Computed properties of CsBiSeS (Cm)

This crystal was modelled from CsBiSe2 (R3m) by replacing 50% of the Se by S in an ordered pattern.

Method
r2SCAN: meta-GGA DFT (our DFT code), gave the structure
HSE06: hybrid DFT (our DFT code), at the r2SCAN geometry
PBEsol: plane-wave DFT (our DFT code), relaxed for itself

Computing times, on virtual CPUs of a shared AMD EPYC server
Method | k-points | One run
r2SCAN (our DFT code) | 4×4×3 | 1.7 min on 1 CPU
PBEsol (our DFT code) | 4×4×3 | 65 s on 1 CPU
r2SCAN+D4 (our DFT code) | 4×4×3 | 76 s on 1 CPU
OFR2 (VASP) | 4×4×3 | not given
PBEsol0 (VASP) | 3×3×2 | not given
HSE06 (our DFT code) | 3×3×2 | 65 s on 2 CPUs
One run is the wall time to compute the 12-atom cell from scratch, at fixed geometry with those k-points, plus any analysis of its bands, orbitals and charges, which differs between methods.

Spin-orbit coupling is left out of the properties listed below, though the crystal holds Bi. The formation energy's elemental references include the S8 molecule.

Structure
The crystal is monoclinic (Cm). Its primitive cell in extended XYZ format, in Å:
12
Lattice="6.3799 3.6786 -0.0015 -6.384 3.6858 0.003 -2.1309 1.2303 8.3193" pbc="T T T"
S -4.258 2.47 2.559
S -0.014 2.45 2.558
S 2.138 3.674 5.646
Se -2.117 6.13 2.481
Se -2.132 3.703 5.738
Se -0.023 7.357 5.738
Cs -6.366 3.699 0.031
Cs -2.131 3.661 0.029
Cs 2.111 3.689 0.033
Bi -4.298 4.936 4.099
Bi 0.072 4.866 4.096
Bi 4.211 4.93 4.096

Properties
Band gap (eV): r2SCAN gives 1.38, HSE06 gives 1.67, PBEsol gives 1.03
Formation energy (eV/atom): r2SCAN gives −0.897, PBEsol gives −0.790
Volume per atom (Å³): r2SCAN gives 32.58, PBEsol gives 31.39
Bulk modulus (GPa): PBEsol gives 37

In r2SCAN the valence edge is mainly Se p and S p; the conduction edge is mainly Bi p. The hybrid PBEsol0 in the program VASP disagrees on the band gap, giving 2.23 eV.

Stability
At 0 K, r2SCAN finds a vibration that is very soft or unstable, though PBEsol finds no imaginary vibration at the zone centre. Its r2SCAN energy of mixing from CsBiSe2 and CsBiS2 in the R3m structure is +6 meV/atom.